Relaxed structures from a DFT study of Ge (Fd-3m) with Si on 0.781% of the Ge sites (3.4×10²⁰ cm⁻³); periodic array of neutral dopants, at the undoped r2SCAN lattice

They can include metastable forms, forms that only their symmetry keeps from distorting, and reference structures, such as a clean host or a free molecule. Many lattices were held, and may come from another functional.

A doped cell (127 Ge and 1 Si atoms), relaxed in r2SCAN on the undoped crystal's lattice:
128
Lattice="0 11.353 11.353 11.353 0 11.353 11.353 11.353 0" pbc="T T T"
Ge 0.704 0.71 0.704
Ge 3.548 3.548 0.71
Ge 6.386 6.386 0.71
Ge 9.224 9.23 0.704
Ge 3.548 0.709 3.548
Ge 0.71 3.548 3.548
Ge 6.386 3.548 3.547
Ge 3.548 6.386 3.548
Ge 9.225 6.386 3.548
Ge 6.386 9.224 3.548
Ge 12.062 9.225 3.547
Ge 9.224 12.063 3.547
Ge 4.967 4.967 4.967
Ge 7.805 7.805 4.967
Ge 10.643 10.644 4.967
Ge 13.482 13.481 4.967
Ge 6.392 0.71 6.392
Ge 3.547 3.548 6.386
Ge 9.224 3.542 6.392
Ge 0.71 6.386 6.386
Ge 6.386 6.387 6.386
Ge 12.062 6.386 6.387
Ge 3.548 9.224 6.386
Ge 9.224 9.224 6.386
Ge 14.901 9.225 6.387
Ge 6.386 12.062 6.386
Ge 12.062 12.063 6.386
Ge 9.225 14.901 6.386
Ge 7.804 4.967 7.804
Ge 4.967 7.805 7.805
Ge 10.643 7.806 7.805
Ge 7.805 10.644 7.805
Ge 13.481 10.644 7.805
Ge 10.643 13.481 7.805
Ge 16.32 13.482 7.804
Ge 13.482 16.32 7.805
Si 9.224 0.71 9.224
Ge 6.392 3.542 9.224
Ge 12.056 3.542 9.224
Ge 3.548 6.386 9.225
Ge 9.224 6.385 9.224
Ge 14.901 6.386 9.224
Ge 0.704 9.23 9.224
Ge 6.386 9.224 9.224
Ge 12.062 9.224 9.225
Ge 17.745 9.23 9.224
Ge 3.547 12.063 9.224
Ge 9.224 12.063 9.224
Ge 14.902 12.063 9.224
Ge 6.386 14.901 9.225
Ge 12.062 14.901 9.224
Ge 9.224 17.74 9.224
Ge 10.644 4.967 10.644
Ge 7.805 7.806 10.643
Ge 13.482 7.805 10.643
Ge 4.967 10.644 10.643
Ge 10.643 10.644 10.643
Ge 16.32 10.643 10.644
Ge 7.805 13.481 10.643
Ge 13.481 13.481 10.643
Ge 19.181 13.459 10.621
Ge 10.643 16.319 10.643
Ge 16.323 16.316 10.644
Ge 13.478 19.162 10.644
Ge 9.224 3.542 12.056
Ge 6.387 6.386 12.062
Ge 12.063 6.387 12.063
Ge 3.547 9.225 12.062
Ge 9.225 9.224 12.062
Ge 14.9 9.224 12.063
Ge 6.386 12.063 12.062
Ge 12.062 12.062 12.062
Ge 17.745 12.062 12.056
Ge 9.224 14.901 12.062
Ge 14.901 14.9 12.062
Ge 12.062 17.739 12.062
Ge 13.482 4.967 13.482
Ge 10.643 7.805 13.482
Ge 16.32 7.805 13.482
Ge 7.805 10.644 13.481
Ge 13.482 10.644 13.482
Ge 19.157 10.643 13.481
Ge 4.967 13.481 13.482
Ge 10.643 13.481 13.481
Ge 16.323 13.482 13.478
Ge 21.997 13.482 13.481
Ge 7.805 16.32 13.482
Ge 13.482 16.32 13.482
Ge 19.158 16.316 13.478
Ge 10.644 19.162 13.478
Ge 16.32 19.158 13.482
Ge 13.478 21.996 13.478
Ge 9.224 6.386 14.901
Ge 6.387 9.225 14.901
Ge 12.063 9.224 14.9
Ge 9.224 12.063 14.902
Ge 14.901 12.063 14.901
Ge 12.062 14.9 14.901
Ge 17.74 14.9 14.9
Ge 14.901 17.739 14.901
Ge 13.482 7.805 16.32
Ge 10.644 10.643 16.32
Ge 16.32 10.644 16.32
Ge 7.804 13.482 16.32
Ge 13.478 13.482 16.323
Ge 19.158 13.481 16.32
Ge 10.644 16.316 16.323
Ge 16.32 16.32 16.32
Ge 21.996 16.32 16.32
Ge 13.482 19.158 16.32
Ge 19.158 19.162 16.323
Ge 16.323 21.996 16.323
Ge 9.224 9.23 17.745
Ge 12.056 12.062 17.745
Ge 14.9 14.9 17.74
Ge 17.74 17.739 17.74
Ge 13.481 10.643 19.157
Ge 10.621 13.459 19.181
Ge 16.32 13.481 19.158
Ge 13.478 16.316 19.158
Ge 19.158 16.319 19.158
Ge 16.323 19.162 19.158
Ge 21.997 19.158 19.157
Ge 19.181 22.019 19.181
Ge 13.481 13.482 21.997
Ge 16.32 16.32 21.996
Ge 19.157 19.158 21.997
Ge 21.974 22.019 21.974
